Relaxed structures: Sb2SSeTe

In Sb2SSeTe, one S atom in 6 was replaced by P or Br. All runs used one cell of 30 atoms, in which the atoms and the lattice relaxed.

Sb2SSeTe (P-1), relaxed in PBEsol (VASP):
{"group": "P-1", "cell": {"a": 4.05, "b": 6.995, "c": 10.231, "alpha": 75.1, "beta": 89.84, "gamma": 89.92}, "sites": [["S", "2i", 0.2516, 0.0344, 0.6774], ["Sb", "2i", 0.2495, 0.8554, 0.1835], ["Sb", "2i", 0.2504, 0.6656, 0.8107], ["Se", "2i", 0.2493, 0.2491, 0.9955], ["Te", "2i", 0.2472, 0.4378, 0.3698]]}

P substituting for S in Sb2SSeTe (P-1), 1 in 6, relaxed in PBEsol (VASP):
30
Lattice="-6.9596 3.9825 0.1328 -7.0322 -8.0899 0.0619 4.5038 0.0872 9.702" pbc="T T T"
Se -1.739 -1.027 0.033
Se -5.269 -3.067 0.126
Se -12.257 -3.106 0.224
Se -8.711 -1.017 0.156
Se -5.243 0.961 0.152
Sb -6.448 -5.056 1.909
Sb -2.799 -3.006 1.858
Sb -6.454 -1.051 1.921
Sb -2.802 0.989 1.95
Sb -9.813 -3.055 1.977
Sb -6.422 2.982 1.96
S -0.558 1.009 3.235
S -7.575 -3.082 3.318
S -7.538 0.968 3.349
Te -4.012 -5.043 3.713
Te -3.946 3.019 3.747
Te -3.972 -1.016 3.75
Te -5.543 -7.03 6.162
Te -5.499 -3.034 6.163
Te -5.469 1.022 6.212
P -1.969 -4.969 6.399
S -1.897 -0.955 6.617
S -8.927 -5.002 6.691
Sb -3.048 -6.9 7.847
Sb -3.027 -3.066 7.893
Sb -6.729 -1.018 7.912
Sb 0.327 -0.972 7.926
Sb -6.705 -5.019 8.011
Sb -3.036 1.039 8.053
Se -4.251 -4.977 9.785

Br substituting for S in Sb2SSeTe (P-1), 1 in 6, relaxed in PBEsol (VASP):
30
Lattice="-7.0583 4.1414 0.051 -6.9767 -8.1425 0.1272 4.5834 -0.0955 9.7827" pbc="T T T"
Se -5.267 -3.011 0.134
Se -5.306 1.058 0.118
Se -12.316 -3.014 0.203
Sb -6.452 -5.075 1.882
Sb -2.82 1.067 1.875
Sb -6.48 3.119 1.87
Sb -9.841 -3.054 1.985
Sb -2.808 -3.055 2.019
Sb -6.441 -0.984 1.959
S -0.57 1.045 3.154
S -7.578 -3.056 3.266
S -7.599 1.04 3.28
Te -4.005 -5.122 3.69
Te -4.005 -0.976 3.717
Te -4.036 3.091 3.67
Te -5.458 -7.213 6.303
Te -5.443 -3.073 6.322
Te -5.453 1.006 6.274
Br -1.787 -5.128 6.377
S -1.91 -1.059 6.685
S -8.892 -5.14 6.779
Sb 0.355 -1.083 7.979
Sb -2.984 1.015 8.018
Sb -3.027 -7.372 8.137
Sb -6.602 -5.139 8.102
Sb -3.02 -2.977 8.133
Sb -6.514 -1.024 8.137
Se 2.849 -1.09 9.711
Se -4.165 -5.173 9.85
Se -4.199 -1.071 9.785
